Relaxed structures: HfZrSn2Se8

In HfZrSn2Se8, one Se atom in 24 (site 2 of 4) was replaced by P, As or I. All runs used one cell of 36 atoms, in which the atoms and the lattice relaxed.

HfZrSn2Se8 (P-3m1), relaxed in r2SCAN+D3(BJ) (VASP):
{"group": "P-3m1", "cell": {"a": 3.794, "c": 24.851}, "sites": [["Hf", "1b", 0, 0, 0.5], ["Se", "2d", "1/3", "2/3", 0.1859], ["Se", "2d", "1/3", "2/3", 0.4383], ["Se", "2d", "1/3", "2/3", 0.6866], ["Se", "2d", "1/3", "2/3", 0.937], ["Sn", "2c", 0, 0, 0.2496], ["Zr", "1a", 0, 0, 0]]}

HfZrSn2Se8 (P-3m1), relaxed in rev-vdW-DF2 (VASP):
{"group": "P-3m1", "cell": {"a": 3.803, "c": 24.668}, "sites": [["Hf", "1b", 0, 0, 0.5], ["Se", "2d", "1/3", "2/3", 0.064], ["Se", "2d", "1/3", "2/3", 0.3153], ["Se", "2d", "1/3", "2/3", 0.563], ["Se", "2d", "1/3", "2/3", 0.8159], ["Sn", "2c", 0, 0, 0.2497], ["Zr", "1a", 0, 0, 0]]}

HfZrSn2Se8 (P-3m1), relaxed in vdW-DF2 (VASP):
{"group": "P-3m1", "cell": {"a": 3.961, "c": 25.805}, "sites": [["Hf", "1b", 0, 0, 0.5], ["Se", "2d", "1/3", "2/3", 0.0609], ["Se", "2d", "1/3", "2/3", 0.3138], ["Se", "2d", "1/3", "2/3", 0.5599], ["Se", "2d", "1/3", "2/3", 0.8142], ["Sn", "2c", 0, 0, 0.2498], ["Zr", "1a", 0, 0, 0]]}

P substituting for Se (site 2 of 4) in HfZrSn2Se8 (P-3m1), 1 in 24, spin-polarized, relaxed in r2SCAN+D3(BJ) (VASP):
{"group": "P31m", "cell": {"a": 6.56, "c": 24.689}, "sites": [["Hf", "3c", 0, 0.3333, 0.4995], ["P", "1a", 0, 0, 0.1871], ["Se", "1a", 0, 0, 0.4373], ["Se", "1a", 0, 0, 0.6868], ["Se", "1a", 0, 0, 0.9378], ["Se", "2b", "1/3", "2/3", 0.1831], ["Se", "2b", "1/3", "2/3", 0.4375], ["Se", "2b", "1/3", "2/3", 0.6868], ["Se", "2b", "1/3", "2/3", 0.9379], ["Se", "3c", 0, 0.6578, 0.3129], ["Se", "3c", 0, 0.6666, 0.8152], ["Se", "3c", 0, 0.6667, 0.5618], ["Se", "3c", 0, 0.6679, 0.0648], ["Sn", "3c", 0, 0.3254, 0.2471], ["Sn", "3c", 0, 0.3334, 0.751], ["Zr", "3c", 0, 0.3334, 0.0014]]}

P substituting for Se (site 2 of 4) in HfZrSn2Se8 (P-3m1), 1 in 24, spin-polarized, relaxed in rev-vdW-DF2 (VASP):
{"group": "P31m", "cell": {"a": 6.568, "c": 24.546}, "sites": [["Hf", "3c", 0, 0.6667, 0.5001], ["P", "1a", 0, 0, 0.8158], ["Se", "1a", 0, 0, 0.0633], ["Se", "1a", 0, 0, 0.3148], ["Se", "1a", 0, 0, 0.5637], ["Se", "2b", "1/3", "2/3", 0.0633], ["Se", "2b", "1/3", "2/3", 0.3148], ["Se", "2b", "1/3", "2/3", 0.5633], ["Se", "2b", "1/3", "2/3", 0.8196], ["Se", "3c", 0, 0.3323, 0.9342], ["Se", "3c", 0, 0.3331, 0.4365], ["Se", "3c", 0, 0.3333, 0.1826], ["Se", "3c", 0, 0.3436, 0.6857], ["Sn", "3c", 0, 0.6666, 0.2488], ["Sn", "3c", 0, 0.676, 0.7536], ["Zr", "3c", 0, 0.6665, 0.9987]]}

P substituting for Se (site 2 of 4) in HfZrSn2Se8 (P-3m1), 1 in 24, spin-polarized, relaxed in vdW-DF2 (VASP):
{"group": "P31m", "cell": {"a": 6.843, "c": 25.801}, "sites": [["Hf", "3c", 0, 0.3334, 0.5002], ["P", "1a", 0, 0, 0.1884], ["Se", "1a", 0, 0, 0.44], ["Se", "1a", 0, 0, 0.6864], ["Se", "1a", 0, 0, 0.9391], ["Se", "2b", "1/3", "2/3", 0.1833], ["Se", "2b", "1/3", "2/3", 0.4404], ["Se", "2b", "1/3", "2/3", 0.6864], ["Se", "2b", "1/3", "2/3", 0.9392], ["Se", "3c", 0, 0.6555, 0.314], ["Se", "3c", 0, 0.6667, 0.8147], ["Se", "3c", 0, 0.6669, 0.5604], ["Se", "3c", 0, 0.6672, 0.0613], ["Sn", "3c", 0, 0.3249, 0.2478], ["Sn", "3c", 0, 0.3333, 0.7505], ["Zr", "3c", 0, "1/3", 0.0003]]}

As substituting for Se (site 2 of 4) in HfZrSn2Se8 (P-3m1), 1 in 24, spin-polarized, relaxed in r2SCAN+D3(BJ) (VASP):
{"group": "P31m", "cell": {"a": 6.554, "c": 24.94}, "sites": [["As", "1a", 0, 0, 0.1837], ["Hf", "3c", 0, 0.3334, 0.5005], ["Se", "1a", 0, 0, 0.4387], ["Se", "1a", 0, 0, 0.6864], ["Se", "1a", 0, 0, 0.9363], ["Se", "2b", "1/3", "2/3", 0.1854], ["Se", "2b", "1/3", "2/3", 0.439], ["Se", "2b", "1/3", "2/3", 0.6864], ["Se", "2b", "1/3", "2/3", 0.9363], ["Se", "3c", 0, 0.6586, 0.3151], ["Se", "3c", 0, 0.6667, 0.8137], ["Se", "3c", 0, 0.6668, 0.5622], ["Se", "3c", 0, 0.6669, 0.0622], ["Sn", "3c", 0, 0.3275, 0.2505], ["Sn", "3c", 0, 0.3333, 0.7501], ["Zr", "3c", 0, 0.3334, 0.9992]]}

As substituting for Se (site 2 of 4) in HfZrSn2Se8 (P-3m1), 1 in 24, spin-polarized, relaxed in rev-vdW-DF2 (VASP):
{"group": "P31m", "cell": {"a": 6.567, "c": 24.76}, "sites": [["As", "1a", 0, 0, 0.8185], ["Hf", "3c", 0, 0.6666, 0.4994], ["Se", "1a", 0, 0, 0.0647], ["Se", "1a", 0, 0, 0.3153], ["Se", "1a", 0, 0, 0.5626], ["Se", "2b", "1/3", "2/3", 0.0647], ["Se", "2b", "1/3", "2/3", 0.3153], ["Se", "2b", "1/3", "2/3", 0.5622], ["Se", "2b", "1/3", "2/3", 0.817], ["Se", "3c", 0, 0.333, 0.9366], ["Se", "3c", 0, 0.3331, 0.4365], ["Se", "3c", 0, 0.3333, 0.1842], ["Se", "3c", 0, 0.3419, 0.6833], ["Sn", "3c", 0, 0.6667, 0.2497], ["Sn", "3c", 0, 0.6725, 0.7498], ["Zr", "3c", 0, 0.6666, 0.0007]]}

As substituting for Se (site 2 of 4) in HfZrSn2Se8 (P-3m1), 1 in 24, spin-polarized, relaxed in vdW-DF2 (VASP):
{"group": "P31m", "cell": {"a": 6.847, "c": 25.954}, "sites": [["As", "1a", 0, 0, 0.1847], ["Hf", "3c", 0, 0.3335, 0.5009], ["Se", "1a", 0, 0, 0.441], ["Se", "1a", 0, 0, 0.686], ["Se", "1a", 0, 0, 0.9378], ["Se", "2b", "1/3", "2/3", 0.1852], ["Se", "2b", "1/3", "2/3", 0.4414], ["Se", "2b", "1/3", "2/3", 0.686], ["Se", "2b", "1/3", "2/3", 0.9378], ["Se", "3c", 0, 0.6573, 0.3161], ["Se", "3c", 0, 0.6667, 0.8135], ["Se", "3c", 0, 0.6669, 0.5606], ["Se", "3c", 0, 0.6669, 0.0593], ["Sn", "3c", 0, 0.3288, 0.2513], ["Sn", "3c", 0, 0.3333, 0.7497], ["Zr", "3c", 0, 0.3333, 0.9985]]}

I substituting for Se (site 2 of 4) in HfZrSn2Se8 (P-3m1), 1 in 24, spin-polarized, relaxed in r2SCAN+D3(BJ) (VASP):
{"group": "P31m", "cell": {"a": 6.597, "c": 25.15}, "sites": [["Hf", "3c", 0, 0.3335, 0.5026], ["I", "1a", 0, 0, 0.1766], ["Se", "1a", 0, 0, 0.4418], ["Se", "1a", 0, 0, 0.6863], ["Se", "1a", 0, 0, 0.9329], ["Se", "2b", "1/3", "2/3", 0.1911], ["Se", "2b", "1/3", "2/3", 0.4417], ["Se", "2b", "1/3", "2/3", 0.6863], ["Se", "2b", "1/3", "2/3", 0.9329], ["Se", "3c", 0, 0.6655, 0.0569], ["Se", "3c", 0, 0.6667, 0.8119], ["Se", "3c", 0, 0.6668, 0.5631], ["Se", "3c", 0, 0.6738, 0.3181], ["Sn", "3c", 0, 0.3333, 0.7492], ["Sn", "3c", 0, 0.3486, 0.2564], ["Zr", "3c", 0, 0.3332, 0.9947]]}

I substituting for Se (site 2 of 4) in HfZrSn2Se8 (P-3m1), 1 in 24, spin-polarized, relaxed in rev-vdW-DF2 (VASP):
{"group": "P31m", "cell": {"a": 6.61, "c": 24.99}, "sites": [["Hf", "3c", 0, 0.3336, 0.5025], ["I", "1a", 0, 0, 0.175], ["Se", "1a", 0, 0, 0.4405], ["Se", "1a", 0, 0, 0.6845], ["Se", "1a", 0, 0, 0.9318], ["Se", "2b", "1/3", "2/3", 0.1895], ["Se", "2b", "1/3", "2/3", 0.4403], ["Se", "2b", "1/3", "2/3", 0.6845], ["Se", "2b", "1/3", "2/3", 0.9317], ["Se", "3c", 0, 0.6654, 0.0578], ["Se", "3c", 0, 0.6667, 0.8137], ["Se", "3c", 0, 0.6669, 0.5642], ["Se", "3c", 0, 0.6738, 0.3202], ["Sn", "3c", 0, 0.3333, 0.7491], ["Sn", "3c", 0, 0.3482, 0.2567], ["Zr", "3c", 0, 0.3332, 0.9946]]}

I substituting for Se (site 2 of 4) in HfZrSn2Se8 (P-3m1), 1 in 24, spin-polarized, relaxed in vdW-DF2 (VASP):
{"group": "P31m", "cell": {"a": 6.89, "c": 26.203}, "sites": [["Hf", "3c", 0, 0.3334, 0.5028], ["I", "1a", 0, 0, 0.1753], ["Se", "1a", 0, 0, 0.444], ["Se", "1a", 0, 0, 0.6856], ["Se", "1a", 0, 0, 0.9345], ["Se", "2b", "1/3", "2/3", 0.1921], ["Se", "2b", "1/3", "2/3", 0.4439], ["Se", "2b", "1/3", "2/3", 0.6856], ["Se", "2b", "1/3", "2/3", 0.9344], ["Se", "3c", 0, 0.6655, 0.0539], ["Se", "3c", 0, 0.6667, 0.8114], ["Se", "3c", 0, 0.6667, 0.5614], ["Se", "3c", 0, 0.6735, 0.3195], ["Sn", "3c", 0, 0.3333, 0.7485], ["Sn", "3c", 0, 0.3493, 0.2578], ["Zr", "3c", 0, 0.3333, 0.9941]]}
